Relaxed structures: MgCd3SSe3

Biaxial strain was applied to MgCd3SSe3 in the (0001) plane. Positive strain is tensile. Indices refer to the conventional cell of the ordered crystal (R3m). The atoms and the rest of the lattice relaxed, so that the only stress is the imposed one.

MgCd3SSe3 (R3m), relaxed in HSE06:
{"group": "R3m", "cell": {"a": 4.266, "c": 41.782}, "sites": [["Cd", "3a", 0, 0, 0.2502], ["Cd", "3a", 0, 0, 0.4974], ["Cd", "3a", 0, 0, 0.751], ["Mg", "3a", 0, 0, 0.0013], ["S", "3a", 0, 0, 0.4364], ["Se", "3a", 0, 0, 0.1867], ["Se", "3a", 0, 0, 0.6872], ["Se", "3a", 0, 0, 0.9396]]}

MgCd3SSe3 (R3m), relaxed in r2SCAN:
{"group": "R3m", "cell": {"a": 4.259, "c": 41.72}, "sites": [["Cd", "3a", 0, 0, 0.249], ["Cd", "3a", 0, 0, 0.5026], ["Cd", "3a", 0, 0, 0.7498], ["Mg", "3a", 0, 0, 0.9986], ["S", "3a", 0, 0, 0.5636], ["Se", "3a", 0, 0, 0.0603], ["Se", "3a", 0, 0, 0.3128], ["Se", "3a", 0, 0, 0.8133]]}

MgCd3SSe3 (R3m), -1% biaxial strain in the (0001) plane, relaxed in HSE06:
{"group": "R3m", "cell": {"a": 4.223, "c": 42.129}, "sites": [["Cd", "3a", 0, 0, 0.2493], ["Cd", "3a", 0, 0, 0.5029], ["Cd", "3a", 0, 0, 0.7501], ["Mg", "3a", 0, 0, 0.9989], ["S", "3a", 0, 0, 0.5633], ["Se", "3a", 0, 0, 0.06], ["Se", "3a", 0, 0, 0.3124], ["Se", "3a", 0, 0, 0.813]]}

MgCd3SSe3 (R3m), -1% biaxial strain in the (0001) plane, relaxed in PBEsol:
{"group": "R3m", "cell": {"a": 4.188, "c": 41.78}, "sites": [["Cd", "3a", 0, 0, 0.249], ["Cd", "3a", 0, 0, 0.503], ["Cd", "3a", 0, 0, 0.7504], ["Mg", "3a", 0, 0, 0.9989], ["S", "3a", 0, 0, 0.5633], ["Se", "3a", 0, 0, 0.0604], ["Se", "3a", 0, 0, 0.312], ["Se", "3a", 0, 0, 0.8131]]}

MgCd3SSe3 (R3m), -1% biaxial strain in the (0001) plane, relaxed in r2SCAN:
{"group": "R3m", "cell": {"a": 4.217, "c": 42.082}, "sites": [["Cd", "3a", 0, 0, 0.2498], ["Cd", "3a", 0, 0, 0.497], ["Cd", "3a", 0, 0, 0.7507], ["Mg", "3a", 0, 0, 0.0012], ["S", "3a", 0, 0, 0.4367], ["Se", "3a", 0, 0, 0.1871], ["Se", "3a", 0, 0, 0.6875], ["Se", "3a", 0, 0, 0.9401]]}

MgCd3SSe3 (R3m), +1% biaxial strain in the (0001) plane, relaxed in HSE06:
{"group": "R3m", "cell": {"a": 4.308, "c": 41.441}, "sites": [["Cd", "3a", 0, 0, 0.2487], ["Cd", "3a", 0, 0, 0.5022], ["Cd", "3a", 0, 0, 0.7494], ["Mg", "3a", 0, 0, 0.9984], ["S", "3a", 0, 0, 0.5638], ["Se", "3a", 0, 0, 0.0607], ["Se", "3a", 0, 0, 0.3131], ["Se", "3a", 0, 0, 0.8136]]}

MgCd3SSe3 (R3m), +1% biaxial strain in the (0001) plane, relaxed in PBEsol:
{"group": "R3m", "cell": {"a": 4.273, "c": 41.041}, "sites": [["Cd", "3a", 0, 0, 0.2484], ["Cd", "3a", 0, 0, 0.5023], ["Cd", "3a", 0, 0, 0.7497], ["Mg", "3a", 0, 0, 0.9983], ["S", "3a", 0, 0, 0.5639], ["Se", "3a", 0, 0, 0.061], ["Se", "3a", 0, 0, 0.3127], ["Se", "3a", 0, 0, 0.8138]]}

MgCd3SSe3 (R3m), +1% biaxial strain in the (0001) plane, relaxed in r2SCAN:
{"group": "R3m", "cell": {"a": 4.302, "c": 41.36}, "sites": [["Cd", "3a", 0, 0, 0.2505], ["Cd", "3a", 0, 0, 0.4977], ["Cd", "3a", 0, 0, 0.7513], ["Mg", "3a", 0, 0, 0.0017], ["S", "3a", 0, 0, 0.4361], ["Se", "3a", 0, 0, 0.1864], ["Se", "3a", 0, 0, 0.6869], ["Se", "3a", 0, 0, 0.9394]]}

MgCd3SSe3 (R3m), +2% biaxial strain in the (0001) plane, relaxed in HSE06:
{"group": "R3m", "cell": {"a": 4.351, "c": 41.107}, "sites": [["Cd", "3a", 0, 0, 0.2485], ["Cd", "3a", 0, 0, 0.5019], ["Cd", "3a", 0, 0, 0.7491], ["Mg", "3a", 0, 0, 0.9982], ["S", "3a", 0, 0, 0.5641], ["Se", "3a", 0, 0, 0.061], ["Se", "3a", 0, 0, 0.3134], ["Se", "3a", 0, 0, 0.8139]]}

MgCd3SSe3 (R3m), +2% biaxial strain in the (0001) plane, relaxed in PBEsol:
{"group": "R3m", "cell": {"a": 4.315, "c": 40.68}, "sites": [["Cd", "3a", 0, 0, 0.2507], ["Cd", "3a", 0, 0, 0.4981], ["Cd", "3a", 0, 0, 0.7519], ["Mg", "3a", 0, 0, 0.002], ["S", "3a", 0, 0, 0.4359], ["Se", "3a", 0, 0, 0.1859], ["Se", "3a", 0, 0, 0.6869], ["Se", "3a", 0, 0, 0.9387]]}

MgCd3SSe3 (R3m), +2% biaxial strain in the (0001) plane, relaxed in r2SCAN:
{"group": "R3m", "cell": {"a": 4.345, "c": 41.007}, "sites": [["Cd", "3a", 0, 0, 0.2484], ["Cd", "3a", 0, 0, 0.5019], ["Cd", "3a", 0, 0, 0.7491], ["Mg", "3a", 0, 0, 0.9981], ["S", "3a", 0, 0, 0.5642], ["Se", "3a", 0, 0, 0.061], ["Se", "3a", 0, 0, 0.3134], ["Se", "3a", 0, 0, 0.8139]]}

MgCd3SSe3 (R3m), +2% biaxial strain in the (0001) plane, other dimensions held, relaxed in HSE06:
{"group": "R3m", "cell": {"a": 4.351, "c": 41.783}, "sites": [["Cd", "3a", 0, 0, 0.2487], ["Cd", "3a", 0, 0, 0.5022], ["Cd", "3a", 0, 0, 0.7495], ["Mg", "3a", 0, 0, 0.9985], ["S", "3a", 0, 0, 0.5637], ["Se", "3a", 0, 0, 0.0608], ["Se", "3a", 0, 0, 0.313], ["Se", "3a", 0, 0, 0.8136]]}

MgCd3SSe3 (R3m), +2% biaxial strain in the (0001) plane, other dimensions held, relaxed in PBEsol:
{"group": "R3m", "cell": {"a": 4.315, "c": 41.408}, "sites": [["Cd", "3a", 0, 0, 0.2503], ["Cd", "3a", 0, 0, 0.4978], ["Cd", "3a", 0, 0, 0.7517], ["Mg", "3a", 0, 0, 0.0016], ["S", "3a", 0, 0, 0.4363], ["Se", "3a", 0, 0, 0.1862], ["Se", "3a", 0, 0, 0.6874], ["Se", "3a", 0, 0, 0.9388]]}

MgCd3SSe3 (R3m), +2% biaxial strain in the (0001) plane, other dimensions held, relaxed in r2SCAN:
{"group": "R3m", "cell": {"a": 4.345, "c": 41.722}, "sites": [["Cd", "3a", 0, 0, 0.2486], ["Cd", "3a", 0, 0, 0.5022], ["Cd", "3a", 0, 0, 0.7495], ["Mg", "3a", 0, 0, 0.9984], ["S", "3a", 0, 0, 0.5638], ["Se", "3a", 0, 0, 0.0608], ["Se", "3a", 0, 0, 0.313], ["Se", "3a", 0, 0, 0.8136]]}
